Relaxed structures: FeCuAl

In FeCuAl, every Fe atom was replaced by Mn, Co, Ru or Os. Each began in the structure of FeCuAl, and the atoms and the lattice relaxed within its symmetry.

FeCuAl (P4/nmm), spin-polarized, relaxed in HSE06:
{"group": "P4/nmm", "origin": 2, "cell": {"a": 3.034, "c": 8.384}, "sites": [["Al", "2c", 0.25, 0.25, 0.2505], ["Cu", "2c", 0.25, 0.25, 0.584], ["Fe", "2c", 0.25, 0.25, 0.9305]]}

MnCuAl (P4/nmm), relaxed in PBEsol:
{"group": "P4/nmm", "origin": 2, "cell": {"a": 2.829, "c": 8.75}, "sites": [["Al", "2c", 0.25, 0.25, 0.2447], ["Cu", "2c", 0.25, 0.25, 0.5838], ["Mn", "2c", 0.25, 0.25, 0.9271]]}

CoCuAl (P4/nmm), spin-polarized, relaxed in PBEsol:
{"group": "P4/nmm", "origin": 2, "cell": {"a": 2.882, "c": 8.447}, "sites": [["Al", "2c", 0.25, 0.25, 0.2418], ["Co", "2c", 0.25, 0.25, 0.9198], ["Cu", "2c", 0.25, 0.25, 0.584]]}

RuCuAl (P4/nmm), relaxed in PBEsol:
{"group": "P4/nmm", "origin": 2, "cell": {"a": 2.936, "c": 8.835}, "sites": [["Al", "2c", 0.25, 0.25, 0.2639], ["Cu", "2c", 0.25, 0.25, 0.5757], ["Ru", "2c", 0.25, 0.25, 0.9042]]}

OsCuAl (P4/nmm), relaxed in PBEsol:
{"group": "P4/nmm", "origin": 2, "cell": {"a": 2.797, "c": 10.005}, "sites": [["Al", "2c", 0.25, 0.25, 0.2659], ["Cu", "2c", 0.25, 0.25, 0.5736], ["Os", "2c", 0.25, 0.25, 0.9141]]}

OsCuAl (P4/nmm), relaxed in HSE06:
{"group": "P4/nmm", "origin": 2, "cell": {"a": 2.798, "c": 10.129}, "sites": [["Al", "2c", 0.25, 0.25, 0.2612], ["Cu", "2c", 0.25, 0.25, 0.5755], ["Os", "2c", 0.25, 0.25, 0.9158]]}

RuCuAl (P4/nmm), held on the lattice of FeCuAl, relaxed in r2SCAN:
{"group": "P4/nmm", "origin": 2, "cell": {"a": 2.967, "c": 8.396}, "sites": [["Al", "2c", 0.25, 0.25, 0.2659], ["Cu", "2c", 0.25, 0.25, 0.5752], ["Ru", "2c", 0.25, 0.25, 0.9027]]}

RuCuAl (P4/nmm), held on the lattice of FeCuAl, relaxed in PBEsol:
{"group": "P4/nmm", "origin": 2, "cell": {"a": 2.911, "c": 8.441}, "sites": [["Al", "2c", 0.25, 0.25, 0.2677], ["Cu", "2c", 0.25, 0.25, 0.5751], ["Ru", "2c", 0.25, 0.25, 0.9033]]}
